Trigonal MgZnCl2 from first principles

MgZnCl2 was modelled from MgHgCl2 (R-3m) by replacing Hg by Zn.

How was it computed?
Structure relaxed by r2SCAN+rVV10 in our DFT code. Also run on that structure: the hybrid HSE06 (VASP) and the hybrid HISS+SOC (our DFT code). Relaxed separately: rVV10 (VASP).

Computing times, on virtual CPUs of a shared AMD EPYC server
Method | k-points | One run
r2SCAN+rVV10 (our DFT code) | 8×8×8 | 30 s on 1 CPU
r2SCAN+rVV10 (VASP) | 8×8×8 | not given
rVV10 (VASP) | 8×8×8 | not given
MGGAC (VASP) | 8×8×8 | not given
r2SCAN+rVV10+SOC (our DFT code) | 8×8×8 | 81 s on 2 CPUs
HISS+SOC (our DFT code) | 4×4×4 | 2.4 min on 2 CPUs
HSE06 (VASP) | 4×4×4 | not given
One run is the wall time to compute the 4-atom cell from scratch, at fixed geometry with those k-points, plus any analysis of its bands, orbitals and charges, which differs between methods. Semilocal runs correct the energies, forces and stresses of HISS+SOC (our DFT code) and HSE06 (VASP) for a coarse k-mesh, and a single run's time leaves them out.

A machine-learned potential finds that this structure, once disturbed, distorts and gains at least 54 meV per atom. HISS is a doubly range-separated hybrid on PBE, with exact exchange only at middle range. The HSE06 k-mesh is coarse, which can put its gap about 0.1 eV off.

Where are the atoms?
The crystal is trigonal (R-3m). Its primitive cell in extended XYZ format, in Å:
4
Lattice="1.7757 3.0755 0 -1.7757 3.0755 0 0 -2.0504 9.8754" pbc="T T T"
Mg 0 0 0
Cl 0 2.05 1.394
Cl 0 2.05 8.481
Zn 0 2.05 4.938

Mg has 6 Cl at 2.48 Å.

What does the calculation predict?
Property | r2SCAN+rVV10 | HSE06 | rVV10 | HISS+SOC
Band gap (eV) | 0.95 | 1.11 | 1.13 | 1.09
Formation energy (eV/atom) | −1.322 | n/a | −1.350 | n/a
Volume per atom (Å³) | 26.97 | n/a | 27.26 | n/a
Harmonic-mean electron mass (m_e) | 0.243 | 0.239 | 0.285 | 0.227
Harmonic-mean hole mass (m_e) | 0.44 | 0.38 | 0.53 | 0.37
Highest TO phonon at Γ (cm⁻¹) | n/a | n/a | 368 | n/a

In r2SCAN+rVV10 the gap is indirect; the valence edge is mainly Zn s; the conduction edge is mainly Zn p.

What is known of its stability?
At 0 K, rVV10 finds almost no stiffness against one strain.